Relaxed structures: W3MoO12

Biaxial strain was applied to W3MoO12 in the (100) plane. Positive strain is tensile. Indices refer to the conventional cell of the ordered crystal (I4mm). On the tetragonal axes of the simpler crystal in which Mo and W aren't told apart, (100) is of the type {110}. The atoms and the rest of the lattice relaxed, so that the only stress is the imposed one.

W3MoO12 (I4mm), -1.5% biaxial strain in the (100) plane, relaxed in PBEsol (VASP):
{"group": "Imm2", "cell": {"a": 7.411, "b": 7.542, "c": 7.758}, "sites": [["Mo", "2a", 0, 0, 0.2839], ["O", "2a", 0, 0, 0.0092], ["O", "2a", 0, 0, 0.5074], ["O", "2b", 0, 0.5, 0.4906], ["O", "2b", 0, 0.5, 0.9904], ["O", "4c", 0.2487, 0, 0.2504], ["O", "4c", 0.2495, 0, 0.7487], ["O", "4d", 0, 0.2495, 0.2507], ["O", "4d", 0, 0.2501, 0.7491], ["W", "2a", 0, 0, 0.7832], ["W", "2b", 0, 0.5, 0.2187], ["W", "2b", 0, 0.5, 0.7188]]}

W3MoO12 (I4mm), -0.75% biaxial strain in the (100) plane, relaxed in PBEsol (VASP):
{"group": "Imm2", "cell": {"a": 7.468, "b": 7.533, "c": 7.817}, "sites": [["Mo", "2a", 0, 0, 0.2838], ["O", "2a", 0, 0, 0.0074], ["O", "2a", 0, 0, 0.5057], ["O", "2b", 0, 0.5, 0.4922], ["O", "2b", 0, 0.5, 0.9921], ["O", "4c", 0.2489, 0, 0.2506], ["O", "4c", 0.2497, 0, 0.7489], ["O", "4d", 0, 0.2494, 0.2507], ["O", "4d", 0, 0.25, 0.7491], ["W", "2a", 0, 0, 0.7831], ["W", "2b", 0, 0.5, 0.2186], ["W", "2b", 0, 0.5, 0.7187]]}

W3MoO12 (I4mm), +0.75% biaxial strain in the (100) plane, relaxed in PBEsol (VASP):
{"group": "Imm2", "cell": {"a": 7.516, "b": 7.581, "c": 7.936}, "sites": [["Mo", "2a", 0, 0, 0.7162], ["O", "2a", 0, 0, 0.4979], ["O", "2a", 0, 0, 0.9961], ["O", "2b", 0, 0.5, 0.0045], ["O", "2b", 0, 0.5, 0.5043], ["O", "4c", 0.2491, 0, 0.7493], ["O", "4c", 0.2497, 0, 0.251], ["O", "4d", 0, 0.2495, 0.7493], ["O", "4d", 0, 0.25, 0.2508], ["W", "2a", 0, 0, 0.2169], ["W", "2b", 0, 0.5, 0.2816], ["W", "2b", 0, 0.5, 0.7817]]}

W3MoO12 (I4mm), +1.5% biaxial strain in the (100) plane, relaxed in PBEsol (VASP):
{"group": "Imm2", "cell": {"a": 7.508, "b": 7.637, "c": 7.995}, "sites": [["Mo", "2a", 0, 0, 0.7161], ["O", "2a", 0, 0, 0.4997], ["O", "2a", 0, 0, 0.9979], ["O", "2b", 0, 0.5, 0.0029], ["O", "2b", 0, 0.5, 0.5025], ["O", "4c", 0.2488, 0, 0.7493], ["O", "4c", 0.2495, 0, 0.251], ["O", "4d", 0, 0.25, 0.7492], ["O", "4d", 0, 0.2502, 0.2507], ["W", "2a", 0, 0, 0.2168], ["W", "2b", 0, 0.5, 0.2817], ["W", "2b", 0, 0.5, 0.7819]]}

W3MoO12 (I4mm), +1.5% biaxial strain in the (100) plane, other dimensions held, relaxed in PBEsol (VASP):
{"group": "Imm2", "cell": {"a": 7.524, "b": 7.637, "c": 7.995}, "sites": [["Mo", "2a", 0, 0, 0.7165], ["O", "2a", 0, 0, 0.5], ["O", "2a", 0, 0, 0.9982], ["O", "2b", 0, 0.5, 0.0026], ["O", "2b", 0, 0.5, 0.5023], ["O", "4c", 0.2489, 0, 0.7493], ["O", "4c", 0.2495, 0, 0.251], ["O", "4d", 0, 0.25, 0.7492], ["O", "4d", 0, 0.2502, 0.2507], ["W", "2a", 0, 0, 0.2172], ["W", "2b", 0, 0.5, 0.2814], ["W", "2b", 0, 0.5, 0.7816]]}
